Relaxed structures: In3AlNP3

One point defect at a time was put into In3AlNP3: Al vacancy (site 2 of 2); P vacancy (site 2 of 6). The perfect cell has 48 atoms. Its lattice was held, and the atoms relaxed.

In3AlNP3 (R3m), relaxed in r2SCAN:
{"group": "R3m", "cell": {"a": 3.938, "c": 77.668}, "sites": [["Al", "3a", 0, 0, 0.2499], ["Al", "3a", 0, 0, 0.7499], ["In", "3a", 0, 0, 0.1265], ["In", "3a", 0, 0, 0.374], ["In", "3a", 0, 0, 0.5054], ["In", "3a", 0, 0, 0.6265], ["In", "3a", 0, 0, 0.874], ["In", "3a", 0, 0, 0.995], ["N", "3a", 0, 0, 0.5333], ["N", "3a", 0, 0, 0.6544], ["P", "3a", 0, 0, 0.0278], ["P", "3a", 0, 0, 0.159], ["P", "3a", 0, 0, 0.2802], ["P", "3a", 0, 0, 0.4069], ["P", "3a", 0, 0, 0.7802], ["P", "3a", 0, 0, 0.907]]}

In3AlNP3 (R3m), relaxed in PBEsol:
{"group": "R3m", "cell": {"a": 3.923, "c": 77.46}, "sites": [["Al", "3a", 0, 0, 0.2501], ["Al", "3a", 0, 0, 0.7501], ["In", "3a", 0, 0, 0.005], ["In", "3a", 0, 0, 0.126], ["In", "3a", 0, 0, 0.3734], ["In", "3a", 0, 0, 0.4946], ["In", "3a", 0, 0, 0.6259], ["In", "3a", 0, 0, 0.8734], ["N", "3a", 0, 0, 0.3455], ["N", "3a", 0, 0, 0.4667], ["P", "3a", 0, 0, 0.093], ["P", "3a", 0, 0, 0.2197], ["P", "3a", 0, 0, 0.5931], ["P", "3a", 0, 0, 0.7197], ["P", "3a", 0, 0, 0.841], ["P", "3a", 0, 0, 0.9721]]}

In3AlNP3 (R3m), relaxed in r2SCAN+D3(BJ)-ATM:
{"group": "R3m", "cell": {"a": 3.924, "c": 77.436}, "sites": [["Al", "3a", 0, 0, 0.2501], ["Al", "3a", 0, 0, 0.7501], ["In", "3a", 0, 0, 0.005], ["In", "3a", 0, 0, 0.126], ["In", "3a", 0, 0, 0.3735], ["In", "3a", 0, 0, 0.4946], ["In", "3a", 0, 0, 0.626], ["In", "3a", 0, 0, 0.8735], ["N", "3a", 0, 0, 0.3455], ["N", "3a", 0, 0, 0.4667], ["P", "3a", 0, 0, 0.093], ["P", "3a", 0, 0, 0.2198], ["P", "3a", 0, 0, 0.5931], ["P", "3a", 0, 0, 0.7198], ["P", "3a", 0, 0, 0.841], ["P", "3a", 0, 0, 0.9722]]}

A neutral Al vacancy (site 2 of 2) in In3AlNP3 (R3m), 48-atom cell, relaxed in r2SCAN:
47
Lattice="-5.9077 -3.4108 0 5.9077 -3.4108 0 1.9692 1.1369 25.8893" pbc="T T T"
P -1.969 -3.42 2.213
P 1.961 -3.406 2.213
P 0.008 0.005 2.215
In 0 -4.547 3.219
In -1.97 -1.137 3.192
In 1.97 -1.137 3.219
P 0 -4.547 5.767
P -1.97 -1.137 5.751
P 1.97 -1.137 5.767
Al -3.937 -2.273 6.508
Al -0.002 -2.271 6.508
Al 3.94 -2.277 6.508
P -3.94 -2.275 8.86
P -0.001 -2.27 8.86
P 3.941 -2.277 8.86
In -1.969 -3.412 9.856
In 1.968 -3.41 9.856
In 0.001 0 9.869
P -1.969 -3.411 12.382
P 1.969 -3.411 12.382
P 0 0 12.398
In 0 -4.541 13.391
In -1.975 -1.14 13.39
In 1.975 -1.14 13.391
N 0 -4.537 15.576
N -1.979 -1.143 15.576
N 1.979 -1.143 15.576
In -3.955 -2.283 16.051
In 0 -2.255 16.051
In 3.954 -2.283 16.051
P -4.049 -2.338 18.704
P 4.048 -2.337 18.703
P 0 -2.147 18.703
Al -1.97 -3.411 19.556
Al 1.969 -3.411 19.556
P -0.001 0 19.564
P -1.968 -3.411 21.897
P 1.97 -3.41 21.897
In 5.909 -1.458 22.838
In -1.693 -0.977 22.838
In 1.691 -0.975 22.838
N 0.001 -4.571 24.986
N -1.949 -1.125 24.986
N 1.95 -1.125 24.986
In -3.923 -2.265 25.561
In 0.001 -2.291 25.559
In 3.924 -2.265 25.559

A neutral Al vacancy (site 2 of 2) in In3AlNP3 (R3m), 48-atom cell, relaxed in PBEsol:
47
Lattice="-5.8842 -3.3973 0 5.8842 -3.3973 0 1.9614 1.1324 25.8199" pbc="T T T"
P -1.963 -3.409 2.196
P 1.951 -3.393 2.196
P 0.008 0.005 2.198
In -0.001 -4.53 3.206
In -1.963 -1.133 3.174
In 1.961 -1.134 3.206
P 0 -4.529 5.743
P -1.963 -1.133 5.723
P 1.962 -1.133 5.743
Al -3.921 -2.264 6.488
Al -0.004 -2.262 6.488
Al 3.923 -2.269 6.488
P -3.924 -2.266 8.839
P -0.002 -2.261 8.839
P 3.925 -2.268 8.839
In -1.962 -3.399 9.837
In 1.96 -3.397 9.837
In 0.001 0.001 9.851
P -1.96 -3.397 12.353
P 1.962 -3.396 12.353
P 0.001 0.001 12.37
In 0.001 -4.522 13.364
In -1.967 -1.135 13.363
In 1.969 -1.135 13.364
N 0.001 -4.517 15.546
N -1.971 -1.138 15.545
N 1.973 -1.138 15.546
In -3.939 -2.274 16.017
In 3.941 -2.274 16.017
In 0.001 -2.245 16.017
P -4.037 -2.331 18.657
P 4.038 -2.331 18.657
P 0.001 -2.132 18.657
Al -1.961 -3.397 19.501
Al 1.962 -3.397 19.501
P 0 0 19.541
P -1.961 -3.398 21.843
P 1.961 -3.397 21.843
In 5.885 -1.46 22.765
In -1.68 -0.97 22.766
In 1.678 -0.968 22.765
N 0 -4.555 24.912
N -1.94 -1.12 24.912
N 1.939 -1.12 24.912
In -3.909 -2.257 25.48
In 0 -2.282 25.478
In 3.908 -2.256 25.478

A neutral P vacancy (site 2 of 6) in In3AlNP3 (R3m), 48-atom cell, relaxed in r2SCAN:
47
Lattice="-5.9077 -3.4108 0 5.9077 -3.4108 0 1.9692 1.1369 25.8893" pbc="T T T"
P -1.804 -3.505 2.297
P 1.804 -3.506 2.294
P 5.909 -3.22 2.297
In 3.939 -4.547 2.999
In 1.97 -1.137 2.999
In 0.002 -4.547 3.846
P 3.932 -4.544 5.582
P 1.969 -1.144 5.582
Al -3.858 -2.33 6.365
Al 3.865 -2.316 6.367
Al -0.008 -2.176 6.365
P 1.936 -5.667 8.692
P -0.001 -2.312 8.692
P 3.972 -2.255 8.694
In 1.989 -3.4 9.748
In -1.989 -3.399 9.75
In 0 -0.023 9.75
P -1.976 -3.407 12.273
P 1.976 -3.407 12.272
P 0 -0.008 12.273
In 0 -4.548 13.306
In -1.969 -1.137 13.325
In 1.969 -1.137 13.325
N -0.001 -4.548 15.47
N -1.969 -1.137 15.487
N 1.97 -1.136 15.487
In 1.968 -5.682 16.083
In 0.001 -2.276 16.083
In 3.939 -2.274 16.083
P 1.969 -5.682 18.671
P 0.002 -2.276 18.671
P 3.937 -2.275 18.671
Al -1.969 -3.411 19.434
Al 0 0 19.434
Al 1.97 -3.411 19.451
P -1.97 -3.411 21.801
P 1.97 -3.41 21.826
P 0 0 21.801
In -0.01 -4.554 22.834
In -1.959 -1.144 22.835
In 1.969 -1.124 22.835
N -0.018 -4.558 25.019
N -1.95 -1.149 25.02
N 1.969 -1.114 25.02
In 1.969 -5.641 25.592
In 0.038 -2.296 25.592
In 3.902 -2.295 25.59

A neutral P vacancy (site 2 of 6) in In3AlNP3 (R3m), 48-atom cell, relaxed in PBEsol:
47
Lattice="-5.8842 -3.3973 0 5.8842 -3.3973 0 1.9614 1.1324 25.8199" pbc="T T T"
P -0.001 -6.582 2.306
P -1.778 -3.504 2.306
P 1.773 -3.506 2.304
In 3.921 -4.53 2.994
In 1.96 -1.134 2.994
In -0.001 -4.53 3.895
P 3.917 -4.525 5.557
P 1.963 -1.14 5.557
Al -3.882 -2.297 6.323
Al 3.896 -2.28 6.321
Al -0.007 -2.213 6.323
P 1.93 -5.643 8.657
P 0.001 -2.301 8.657
P 3.959 -2.244 8.657
In -1.977 -3.386 9.714
In 1.983 -3.385 9.71
In 0.002 -0.019 9.714
P -1.968 -3.392 12.231
P 1.971 -3.392 12.229
P 0.002 -0.009 12.231
In 0.002 -4.529 13.259
In -1.96 -1.131 13.283
In 1.963 -1.132 13.283
N 0 -4.53 15.423
N -1.96 -1.132 15.442
N 1.963 -1.131 15.442
In 1.961 -5.659 16.032
In 0.002 -2.267 16.032
In 3.924 -2.264 16.032
P 1.96 -5.658 18.615
P 0.003 -2.268 18.615
P 3.92 -2.266 18.615
Al -1.962 -3.397 19.382
Al 1.961 -3.397 19.403
Al -0.001 -0.001 19.382
P -1.963 -3.398 21.748
P -0.002 -0.001 21.748
P 1.96 -3.398 21.781
In -0.014 -4.538 22.787
In -1.951 -1.141 22.789
In 1.959 -1.119 22.789
N -0.023 -4.543 24.968
N -1.941 -1.147 24.969
N 1.959 -1.107 24.969
In 1.959 -5.618 25.536
In 0.037 -2.289 25.536
In 3.883 -2.288 25.536

A neutral P vacancy (site 2 of 6) in In3AlNP3 (R3m), 48-atom cell, relaxed in r2SCAN+D3(BJ)-ATM:
47
Lattice="-5.8867 -3.3987 0 5.8867 -3.3987 0 1.9622 1.1329 25.8121" pbc="T T T"
P 0.003 -6.595 2.299
P -1.785 -3.497 2.299
P 1.79 -3.498 2.295
In 3.926 -4.529 2.991
In 1.966 -1.133 2.991
In 0.006 -4.528 3.872
P 3.917 -4.53 5.563
P 1.96 -1.14 5.563
Al -3.867 -2.309 6.327
Al 3.862 -2.302 6.336
Al -0.009 -2.194 6.327
P 1.926 -5.646 8.652
P -0.002 -2.307 8.652
P 3.957 -2.247 8.659
In -1.984 -3.386 9.711
In 1.98 -3.389 9.711
In 0 -0.025 9.711
P -1.97 -3.395 12.228
P 1.969 -3.395 12.229
P 0 -0.009 12.228
In -0.001 -4.532 13.261
In -1.963 -1.133 13.282
In 1.962 -1.133 13.282
N -0.001 -4.532 15.424
N -1.962 -1.133 15.441
N 1.962 -1.132 15.441
In 1.961 -5.662 16.035
In 0.001 -2.268 16.035
In 3.925 -2.266 16.035
P 1.962 -5.661 18.615
P 0.003 -2.268 18.615
P 3.923 -2.267 18.615
Al -1.962 -3.398 19.377
Al 1.963 -3.398 19.395
Al 0 0 19.377
P -1.962 -3.398 21.736
P 0 0 21.736
P 1.964 -3.398 21.765
In -0.01 -4.537 22.774
In -1.95 -1.14 22.775
In 1.963 -1.119 22.775
N -0.019 -4.543 24.954
N -1.939 -1.145 24.955
N 1.963 -1.107 24.955
In 1.964 -5.62 25.526
In 0.039 -2.287 25.526
In 3.889 -2.286 25.524
